V3Sb2O8 (P21/c)

The starting structure is that of Cr3P2O8 (P21/c), with Cr replaced by V, and P replaced by Sb.

VASP relaxed the atoms and the lattice in PBE+U, with PBE PAW potentials (O, V_pv, Sb), a 520 eV cutoff, Gaussian smearing of 0.05 eV, U = 3.25 eV on V d and 5×2×3 k-points along the computed cell's own vectors. r2SCAN was run once at that geometry, with no U, from the same starting spins. The spins are collinear and spin–orbit coupling is left out, so no moment has an orbital part. An atom's moment is the part within a sphere round it, so the atoms' moments needn't add up to the cell's. In a test, such moments on V to Ni lay typically 0.2 to 0.4 μB from measured ordered moments. In a test, a search of spin orders like the one below ended with antiparallel spins for three in four known antiferromagnets, and with parallel ones for seven in eight ferromagnets.

Computing times, on virtual CPUs of a shared Intel Xeon server
Method | k-points | Work | Runs | Total CPU time
PBE+U (VASP) | 5×2×3 | 1 cell of 26 atoms, relaxed | 31 | 42 h
r2SCAN (VASP) | 5×2×3 | 1 cell of 26 atoms, fixed geometry | 1 | 2 h
A total includes any relaxation, mostly from another method's geometry, and further runs for band edges, spin states, other properties or references, whose cells and meshes can differ.

The atoms moved far, or the cell changed much in shape, as it relaxed. So its bonds may not be those of the starting structure. The PBE+U formation energy is against the pure elements, each relaxed by the same method but with no U on V. It includes the fitted corrections of Wang et al. (2021) that the Materials Project uses: −0.687 eV for each O and −1.700 eV for each V. In a test on known compounds, such values lay typically 0.05 eV per atom from measured enthalpies, and over 0.18 in one case of ten. It doesn't show whether the crystal is stable against other compounds.

Property | Method and value
Net spin moment of the 26-atom cell | PBE+U gives 10.00 μB, r2SCAN gives 10.00 μB
Formation energy | PBE+U gives −2.081 eV/atom
Volume | PBE+U gives 15.42 Å³ per atom

In PBE+U the state given has parallel spins, and a gap at the computed k-points. Its spins started with sizes of 3 μB on V. The crystal was first relaxed from a start with parallel spins, and two other patterns of signs were then tried at that geometry. The first state is the one given. The nearest other had antiparallel spins that cancel, and lay 22 meV per atom of V above it. An order that wasn't tried may lie lower. The relaxation kept the symmetry of the atoms and their starting spins. Any distortions of under 0.02 Å were then averaged out.

The crystal is monoclinic (P21/c). Its 26-atom cell in POSCAR format:
V3Sb2O8
1.0
6.0199 0 0.0682
0 9.1736 0
-5.7169 0 7.197
O V Sb
16 6 4
Direct
0.772 0.1956 0.8338
0.772 0.3044 0.3338
0.228 0.8044 0.1662
0.228 0.6956 0.6662
0.4581 0.0471 0.1349
0.4581 0.4529 0.6349
0.5419 0.9529 0.8651
0.5419 0.5471 0.3651
0.1441 0.1023 0.5967
0.1441 0.3977 0.0967
0.8559 0.8977 0.4033
0.8559 0.6023 0.9033
0.9891 0.4054 0.7047
0.9891 0.0946 0.2047
0.0109 0.5946 0.2953
0.0109 0.9054 0.7953
0.8615 0.3988 0.8278
0.8615 0.1012 0.3278
0.1385 0.6012 0.1722
0.1385 0.8988 0.6722
0 0 0
0 0.5 0.5
0.4618 0.1732 0.8551
0.4618 0.3268 0.3551
0.5382 0.8268 0.1449
0.5382 0.6732 0.6449

Spin moments in μB, in the same order of atoms:
PBE+U: −0.01 −0.01 −0.01 −0.01 −0.01 −0.01 −0.01 −0.01 −0.02 −0.02 −0.02 −0.02 −0.11 −0.11 −0.11 −0.11 1.17 1.17 1.17 1.17 2.58 2.58 0.01 0.01 0.01 0.01
r2SCAN: 0.00 0.00 0.00 0.00 0.00 0.00 0.00 0.00 −0.01 −0.01 −0.01 −0.01 −0.12 −0.12 −0.12 −0.12 1.19 1.19 1.19 1.19 2.44 2.44 0.02 0.02 0.02 0.02